Crystal record: Ca2Y4HfTiP8 (C2/m)

This crystal was modelled from CaY2HfP4 (P2/m) by replacing 50% of the Hf by Ti in an ordered pattern.

How was it computed?
Structure relaxed by r2SCAN in the program VASP. Also run on that structure: the hybrid HSE06 (VASP). Relaxed separately: PBEsol (VASP).

Computing times, on virtual CPUs of a shared Intel Xeon server
Method | k-points | One run
r2SCAN (VASP) | 5×5×5 | not given
r2SCAN (GPAW) | 5×5×5 | 16 min on 8 CPUs
PBEsol (VASP) | 5×5×5 | not given
LAK (VASP) | 5×5×5 | not given
HSE06 (VASP) | 6×6×6 | not given
One run is the wall time to compute the 16-atom cell from scratch, at fixed geometry with those k-points, plus any analysis of its bands, orbitals and charges, which differs between methods. HSE06 (VASP) takes its exact exchange from every second k-point along each axis.

The formation energy's elemental references include orthorhombic P. HSE06 tends to make a metal's bands too wide and its moments too large, so a GGA is often nearer to measurement. The density of states is a broadened average over interpolated bands, and can be 20% or more from the value at the Fermi level itself.

Where are the atoms?
The crystal is monoclinic (C2/m). Its primitive cell in extended XYZ format, in Å:
16
Lattice="-6.7445 3.9197 0 6.7445 3.9197 0 2.231 3.9197 -6.4781" pbc="T T T"
P 2.173 3.941 -1.744
P 2.173 7.818 -1.744
P 0.058 7.818 -4.734
P 0.058 3.941 -4.734
P 3.253 5.88 -4.743
P -3.45 5.88 -4.772
P 5.681 5.88 -1.707
P -1.022 5.88 -1.735
Ca 0 0 0
Ca 0 3.92 0
Y 3.372 1.96 0
Y -3.372 1.96 0
Y 4.488 3.92 -3.239
Y -2.257 3.92 -3.239
Ti 1.115 5.88 -3.239
Hf 1.115 1.96 -3.239

What is known of its stability?
At 0 K, the machine-learned potential PET-OMAD-S finds no imaginary vibration at the zone centre.

What does the calculation predict?
Formation energy (eV/atom): r2SCAN gives −1.533, PBEsol gives −1.371
Volume per atom (Å³): r2SCAN gives 21.41, PBEsol gives 20.56
Density of states within 0.4 eV of E_F (states/eV per atom): r2SCAN gives 0.16, HSE06 gives 0.11, PBEsol gives 0.20

It has no band gap in r2SCAN, and the states at the Fermi level are mainly P p and Ti d. It has none in HSE06 either. GAM in the program VASP disagrees on the formation energy, giving −0.758 eV/atom.